Relaxed structures: TiW4

Films of TiW4 with (0001) faces were cut to different thicknesses. Each has the bulk's composition, and bare surfaces. Indices refer to the conventional cell of the ordered crystal (R-3m). On the cubic axes of the simpler crystal in which Ti and W aren't told apart, (0001) is of the type {111}. The in-plane lattice was held at the bulk's, and all atoms relaxed.

TiW4 (R-3m), relaxed in PBE (Quantum ESPRESSO):
{"group": "R-3m", "cell": {"a": 4.483, "c": 13.816}, "sites": [["Ti", "3b", 0, 0, 0.5], ["W", "6c", 0, 0, 0.0988], ["W", "6c", 0, 0, 0.2964]]}

The (0001) surface of TiW4 (R-3m), 4.6 Å film, relaxed in PBE (Quantum ESPRESSO):
5
Lattice="4.4834 0 0 -2.2417 3.8827 0 0 0 16.5886" pbc="T T F"
W 2.242 1.294 6.703
W 0 0 7.447
Ti 0 2.588 8.294
W 2.242 1.294 9.141
W 0 0 9.886

The (0001) surface of TiW4 (R-3m), 9.2 Å film, relaxed in PBE (Quantum ESPRESSO):
10
Lattice="4.4834 0 0 -2.2417 3.8827 0 0 0 21.1953" pbc="T T F"
W 2.242 1.294 6.736
W 0 0 7.421
Ti 0 2.588 8.188
W 2.242 1.294 9.235
W 0 0 10.091
W 0 2.588 11.104
W 2.242 1.294 11.96
Ti 0 0 13.007
W 0 2.588 13.775
W 2.242 1.294 14.459

The (0001) surface of TiW4 (R-3m), 13.8 Å film, relaxed in PBE (Quantum ESPRESSO):
15
Lattice="4.4834 0 0 -2.2417 3.8827 0 0 0 25.802" pbc="T T F"
W 2.242 1.294 6.737
W 0 0 7.425
Ti 0 2.588 8.201
W 2.242 1.294 9.246
W 0 0 10.092
W 0 2.588 11.102
W 2.242 1.294 11.98
Ti 0 0 12.901
W 0 2.588 13.822
W 2.242 1.294 14.7
W 0 0 15.71
W 0 2.588 16.556
Ti 2.242 1.294 17.601
W 0 0 18.377
W 0 2.588 19.065
